Relaxed structures: Hg4ZnSeTe4

A uniaxial stress strained Hg4ZnSeTe4 along [0001]. Positive strain is tensile. Indices refer to the conventional cell of the ordered crystal (R3m). The atoms and the rest of the lattice relaxed, so that the only stress is the imposed one.

Hg4ZnSeTe4 (R3m), relaxed in GAM (VASP):
{"group": "R3m", "cell": {"a": 4.695, "c": 57.424}, "sites": [["Hg", "3a", 0, 0, 0.0017], ["Hg", "3a", 0, 0, 0.398], ["Hg", "3a", 0, 0, 0.5987], ["Hg", "3a", 0, 0, 0.8006], ["Se", "3a", 0, 0, 0.35], ["Te", "3a", 0, 0, 0.1526], ["Te", "3a", 0, 0, 0.5476], ["Te", "3a", 0, 0, 0.7498], ["Te", "3a", 0, 0, 0.9507], ["Zn", "3a", 0, 0, 0.2002]]}

Hg4ZnSeTe4 (R3m), -1% uniaxial strain along [0001], relaxed in r2SCAN (VASP):
{"group": "R3m", "cell": {"a": 4.546, "c": 55.003}, "sites": [["Hg", "3a", 0, 0, 0.1993], ["Hg", "3a", 0, 0, 0.4012], ["Hg", "3a", 0, 0, 0.6019], ["Hg", "3a", 0, 0, 0.9978], ["Se", "3a", 0, 0, 0.6504], ["Te", "3a", 0, 0, 0.0493], ["Te", "3a", 0, 0, 0.2504], ["Te", "3a", 0, 0, 0.4527], ["Te", "3a", 0, 0, 0.8475], ["Zn", "3a", 0, 0, 0.7995]]}

Hg4ZnSeTe4 (R3m), -1% uniaxial strain along [0001], relaxed in PBEsol (VASP):
{"group": "R3m", "cell": {"a": 4.509, "c": 54.512}, "sites": [["Hg", "3a", 0, 0, 0.0022], ["Hg", "3a", 0, 0, 0.398], ["Hg", "3a", 0, 0, 0.5987], ["Hg", "3a", 0, 0, 0.8008], ["Se", "3a", 0, 0, 0.3495], ["Te", "3a", 0, 0, 0.1525], ["Te", "3a", 0, 0, 0.5473], ["Te", "3a", 0, 0, 0.7497], ["Te", "3a", 0, 0, 0.9506], ["Zn", "3a", 0, 0, 0.2006]]}

Hg4ZnSeTe4 (R3m), -1% uniaxial strain along [0001], relaxed in GAM (VASP):
{"group": "R3m", "cell": {"a": 4.707, "c": 56.853}, "sites": [["Hg", "3a", 0, 0, 0.0019], ["Hg", "3a", 0, 0, 0.3982], ["Hg", "3a", 0, 0, 0.5989], ["Hg", "3a", 0, 0, 0.8008], ["Se", "3a", 0, 0, 0.3498], ["Te", "3a", 0, 0, 0.1525], ["Te", "3a", 0, 0, 0.5475], ["Te", "3a", 0, 0, 0.7497], ["Te", "3a", 0, 0, 0.9506], ["Zn", "3a", 0, 0, 0.2002]]}

Hg4ZnSeTe4 (R3m), -0.5% uniaxial strain along [0001], relaxed in r2SCAN (VASP):
{"group": "R3m", "cell": {"a": 4.539, "c": 55.281}, "sites": [["Hg", "3a", 0, 0, 0.0021], ["Hg", "3a", 0, 0, 0.398], ["Hg", "3a", 0, 0, 0.5987], ["Hg", "3a", 0, 0, 0.8006], ["Se", "3a", 0, 0, 0.3497], ["Te", "3a", 0, 0, 0.1526], ["Te", "3a", 0, 0, 0.5474], ["Te", "3a", 0, 0, 0.7498], ["Te", "3a", 0, 0, 0.9507], ["Zn", "3a", 0, 0, 0.2004]]}

Hg4ZnSeTe4 (R3m), -0.5% uniaxial strain along [0001], relaxed in PBEsol (VASP):
{"group": "R3m", "cell": {"a": 4.502, "c": 54.787}, "sites": [["Hg", "3a", 0, 0, 0.1993], ["Hg", "3a", 0, 0, 0.4014], ["Hg", "3a", 0, 0, 0.602], ["Hg", "3a", 0, 0, 0.9979], ["Se", "3a", 0, 0, 0.6504], ["Te", "3a", 0, 0, 0.0493], ["Te", "3a", 0, 0, 0.2502], ["Te", "3a", 0, 0, 0.4526], ["Te", "3a", 0, 0, 0.8474], ["Zn", "3a", 0, 0, 0.7995]]}

Hg4ZnSeTe4 (R3m), -0.5% uniaxial strain along [0001], relaxed in GAM (VASP):
{"group": "R3m", "cell": {"a": 4.7, "c": 57.14}, "sites": [["Hg", "3a", 0, 0, 0.0018], ["Hg", "3a", 0, 0, 0.3981], ["Hg", "3a", 0, 0, 0.5988], ["Hg", "3a", 0, 0, 0.8007], ["Se", "3a", 0, 0, 0.3499], ["Te", "3a", 0, 0, 0.1526], ["Te", "3a", 0, 0, 0.5476], ["Te", "3a", 0, 0, 0.7498], ["Te", "3a", 0, 0, 0.9506], ["Zn", "3a", 0, 0, 0.2002]]}

Hg4ZnSeTe4 (R3m), +0.5% uniaxial strain along [0001], relaxed in r2SCAN (VASP):
{"group": "R3m", "cell": {"a": 4.526, "c": 55.837}, "sites": [["Hg", "3a", 0, 0, 0.0019], ["Hg", "3a", 0, 0, 0.3977], ["Hg", "3a", 0, 0, 0.5984], ["Hg", "3a", 0, 0, 0.8005], ["Se", "3a", 0, 0, 0.3499], ["Te", "3a", 0, 0, 0.1528], ["Te", "3a", 0, 0, 0.5476], ["Te", "3a", 0, 0, 0.7499], ["Te", "3a", 0, 0, 0.9509], ["Zn", "3a", 0, 0, 0.2004]]}

Hg4ZnSeTe4 (R3m), +0.5% uniaxial strain along [0001], relaxed in PBEsol (VASP):
{"group": "R3m", "cell": {"a": 4.489, "c": 55.338}, "sites": [["Hg", "3a", 0, 0, 0.1995], ["Hg", "3a", 0, 0, 0.4015], ["Hg", "3a", 0, 0, 0.6022], ["Hg", "3a", 0, 0, 0.9981], ["Se", "3a", 0, 0, 0.6502], ["Te", "3a", 0, 0, 0.0492], ["Te", "3a", 0, 0, 0.25], ["Te", "3a", 0, 0, 0.4524], ["Te", "3a", 0, 0, 0.8472], ["Zn", "3a", 0, 0, 0.7996]]}

Hg4ZnSeTe4 (R3m), +0.5% uniaxial strain along [0001], relaxed in GAM (VASP):
{"group": "R3m", "cell": {"a": 4.689, "c": 57.715}, "sites": [["Hg", "3a", 0, 0, 0.1994], ["Hg", "3a", 0, 0, 0.4013], ["Hg", "3a", 0, 0, 0.602], ["Hg", "3a", 0, 0, 0.9983], ["Se", "3a", 0, 0, 0.6499], ["Te", "3a", 0, 0, 0.0493], ["Te", "3a", 0, 0, 0.2501], ["Te", "3a", 0, 0, 0.4523], ["Te", "3a", 0, 0, 0.8474], ["Zn", "3a", 0, 0, 0.8]]}

Hg4ZnSeTe4 (R3m), +1% uniaxial strain along [0001], relaxed in r2SCAN (VASP):
{"group": "R3m", "cell": {"a": 4.519, "c": 56.114}, "sites": [["Hg", "3a", 0, 0, 0.1996], ["Hg", "3a", 0, 0, 0.4017], ["Hg", "3a", 0, 0, 0.6023], ["Hg", "3a", 0, 0, 0.9983], ["Se", "3a", 0, 0, 0.65], ["Te", "3a", 0, 0, 0.0491], ["Te", "3a", 0, 0, 0.25], ["Te", "3a", 0, 0, 0.4523], ["Te", "3a", 0, 0, 0.8471], ["Zn", "3a", 0, 0, 0.7997]]}

Hg4ZnSeTe4 (R3m), +1% uniaxial strain along [0001], relaxed in PBEsol (VASP):
{"group": "R3m", "cell": {"a": 4.482, "c": 55.613}, "sites": [["Hg", "3a", 0, 0, 0.0018], ["Hg", "3a", 0, 0, 0.3977], ["Hg", "3a", 0, 0, 0.5984], ["Hg", "3a", 0, 0, 0.8004], ["Se", "3a", 0, 0, 0.3499], ["Te", "3a", 0, 0, 0.1528], ["Te", "3a", 0, 0, 0.5477], ["Te", "3a", 0, 0, 0.75], ["Te", "3a", 0, 0, 0.9509], ["Zn", "3a", 0, 0, 0.2003]]}

Hg4ZnSeTe4 (R3m), +1% uniaxial strain along [0001], relaxed in GAM (VASP):
{"group": "R3m", "cell": {"a": 4.683, "c": 58.002}, "sites": [["Hg", "3a", 0, 0, 0.0016], ["Hg", "3a", 0, 0, 0.3979], ["Hg", "3a", 0, 0, 0.5986], ["Hg", "3a", 0, 0, 0.8005], ["Se", "3a", 0, 0, 0.3501], ["Te", "3a", 0, 0, 0.1527], ["Te", "3a", 0, 0, 0.5477], ["Te", "3a", 0, 0, 0.75], ["Te", "3a", 0, 0, 0.9508], ["Zn", "3a", 0, 0, 0.2]]}

Hg4ZnSeTe4 (R3m), +1% uniaxial strain along [0001], other dimensions held, relaxed in r2SCAN (VASP):
{"group": "R3m", "cell": {"a": 4.532, "c": 56.114}, "sites": [["Hg", "3a", 0, 0, 0.1996], ["Hg", "3a", 0, 0, 0.4016], ["Hg", "3a", 0, 0, 0.6023], ["Hg", "3a", 0, 0, 0.9982], ["Se", "3a", 0, 0, 0.65], ["Te", "3a", 0, 0, 0.0491], ["Te", "3a", 0, 0, 0.25], ["Te", "3a", 0, 0, 0.4523], ["Te", "3a", 0, 0, 0.8471], ["Zn", "3a", 0, 0, 0.7997]]}

Hg4ZnSeTe4 (R3m), +1% uniaxial strain along [0001], other dimensions held, relaxed in PBEsol (VASP):
{"group": "R3m", "cell": {"a": 4.495, "c": 55.613}, "sites": [["Hg", "3a", 0, 0, 0.0018], ["Hg", "3a", 0, 0, 0.3978], ["Hg", "3a", 0, 0, 0.5984], ["Hg", "3a", 0, 0, 0.8004], ["Se", "3a", 0, 0, 0.3499], ["Te", "3a", 0, 0, 0.1528], ["Te", "3a", 0, 0, 0.5477], ["Te", "3a", 0, 0, 0.75], ["Te", "3a", 0, 0, 0.9509], ["Zn", "3a", 0, 0, 0.2003]]}

Hg4ZnSeTe4 (R3m), +1% uniaxial strain along [0001], other dimensions held, relaxed in GAM (VASP):
{"group": "R3m", "cell": {"a": 4.694, "c": 58.002}, "sites": [["Hg", "3a", 0, 0, 0.0016], ["Hg", "3a", 0, 0, 0.398], ["Hg", "3a", 0, 0, 0.5987], ["Hg", "3a", 0, 0, 0.8006], ["Se", "3a", 0, 0, 0.3501], ["Te", "3a", 0, 0, 0.1527], ["Te", "3a", 0, 0, 0.5477], ["Te", "3a", 0, 0, 0.75], ["Te", "3a", 0, 0, 0.9507], ["Zn", "3a", 0, 0, 0.1999]]}
